Relaxed structures: Hf2SSeTe2

One point defect at a time was put into Hf2SSeTe2: Se vacancy; Se-on-Te antisite (site 2 of 2); Te interstitial. The perfect cell has 36 atoms. Its lattice was held, and the atoms relaxed.

Hf2SSeTe2 (Cm), relaxed in PBE+D3(BJ):
{"group": "Cm", "cell": {"a": 14.22, "b": 3.744, "c": 6.528, "beta": 114.22}, "sites": [["Hf", "2a", 0.0028, 0.5, 0.5064], ["Hf", "2a", 0.0034, 0, 0.9995], ["S", "2a", 0.1073, 0, 0.7633], ["Se", "2a", 0.3831, 0.5, 0.225], ["Te", "2a", 0.1465, 0.5, 0.2977], ["Te", "2a", 0.357, 0, 0.7081]]}

A neutral Se vacancy in Hf2SSeTe2 (Cm), 36-atom cell, relaxed in PBE+D3(BJ):
35
Lattice="4.3056 5.6163 6.0448 -4.3056 5.6163 -6.0448 -9.9116 5.6163 5.7456" pbc="T T T"
Hf -4.317 5.616 -6.002
Hf -5.798 7.729 -3.361
Te -8.29 7.442 -1.963
Se -4.826 9.305 -1.48
Hf -7.186 9.358 -0.158
S -2.229 3.859 1.244
S -2.229 7.374 1.244
S -9.309 9.35 1.242
Te -5.905 7.437 1.544
S -2.137 11.233 1.49
Te -5.892 11.233 1.584
Te 1.187 1.877 1.844
Te 1.274 5.616 1.787
Te 1.187 9.355 1.844
Hf -1.493 9.12 2.683
Hf -8.508 11.233 2.725
Hf -1.379 5.616 2.929
Hf -8.532 7.527 2.862
Te -11.14 7.491 3.987
Te -11.151 11.233 3.964
Te -11.14 14.974 3.987
Te -4.043 5.616 4.07
Te -3.984 9.407 4.082
Se -7.594 5.616 4.499
Se -7.529 9.371 4.456
Se -7.529 13.094 4.456
Se -0.52 7.544 4.565
Hf -9.856 9.41 5.719
Hf -9.856 13.055 5.719
Hf -2.881 7.49 5.887
Hf -3.137 11.233 6.099
S -5.003 7.499 7.287
S -5.133 11.233 7.375
Te -1.599 9.412 7.589
Hf -4.226 9.321 8.907

A neutral Se-on-Te antisite (site 2 of 2) in Hf2SSeTe2 (Cm), 36-atom cell, relaxed in PBE+D3(BJ):
36
Lattice="4.3056 5.6163 6.0448 -4.3056 5.6163 -6.0448 -9.9116 5.6163 5.7456" pbc="T T T"
Hf -5.701 7.488 -3.16
Te -8.338 7.488 -1.951
Se -4.803 5.629 -1.45
Se -4.803 9.348 -1.45
Hf -7.145 9.361 -0.142
Hf -0.045 0.03 0.017
Hf -0.045 3.714 0.017
Hf -0.04 7.488 0.011
S -9.284 9.359 1.217
S -2.201 3.754 1.362
S -2.177 7.488 1.368
S -2.201 11.222 1.362
Te -5.883 7.488 1.622
Te -5.887 11.231 1.622
Se 0.969 1.872 1.653
Te 1.22 5.597 1.755
Te 1.22 9.38 1.755
Hf -8.527 7.488 2.764
Hf -8.533 11.235 2.77
Hf -1.412 5.61 2.908
Hf -1.412 9.366 2.908
Te -11.162 7.488 3.93
Te -11.155 11.234 3.949
Te -11.155 14.975 3.949
Te -4.042 5.616 4.104
Te -4.042 9.361 4.104
Se -7.619 5.623 4.472
Se -7.619 9.354 4.472
Se -7.606 13.105 4.462
Se -0.504 7.488 4.605
Hf -2.841 7.488 5.902
Hf -2.84 11.232 5.903
S -4.986 7.488 7.268
S -4.978 11.234 7.262
Te -1.582 9.361 7.667
Hf -4.227 9.358 8.815

A neutral Te interstitial in Hf2SSeTe2 (Cm), 36-atom cell, relaxed in PBE+D3(BJ):
37
Lattice="4.3056 5.6163 6.0448 -4.3056 5.6163 -6.0448 -9.9116 5.6163 5.7456" pbc="T T T"
Hf -5.717 7.44 -3.082
Te -8.326 7.457 -1.905
Te -1.214 9.284 -1.702
Te -1.186 5.52 -1.641
Se -4.75 5.575 -1.369
Se -4.741 9.311 -1.37
Hf -7.09 5.626 -0.124
Hf -7.066 9.32 -0.109
Hf -0.017 3.688 0.14
Hf 0.015 7.428 0.088
Hf -0.059 11.168 0.099
Te -9.883 11.908 0.859
S -9.19 9.199 1.287
S -2.142 3.697 1.443
S -2.106 7.437 1.441
S -2.156 11.186 1.428
Te -5.893 11.249 1.614
Te -5.816 7.435 1.655
Te 1.21 1.795 1.897
Hf -8.465 7.406 2.876
Hf -1.32 5.604 3.019
Hf -1.327 9.284 3.006
Hf -8.343 10.981 3.026
Te -3.955 5.488 3.991
Te -11.1 7.434 4.038
Te -3.959 9.396 3.975
Se -7.612 13.078 4.408
Se -7.612 5.554 4.507
Se -7.522 9.183 4.618
Se -0.539 7.456 4.731
Hf -3.084 7.495 5.949
S -5.329 8.667 6.811
S -4.917 11.368 7.269
Te -8.592 11.172 7.57
Te -8.604 14.931 7.553
Te -1.622 9.27 7.662
Hf -4.197 9.405 8.881
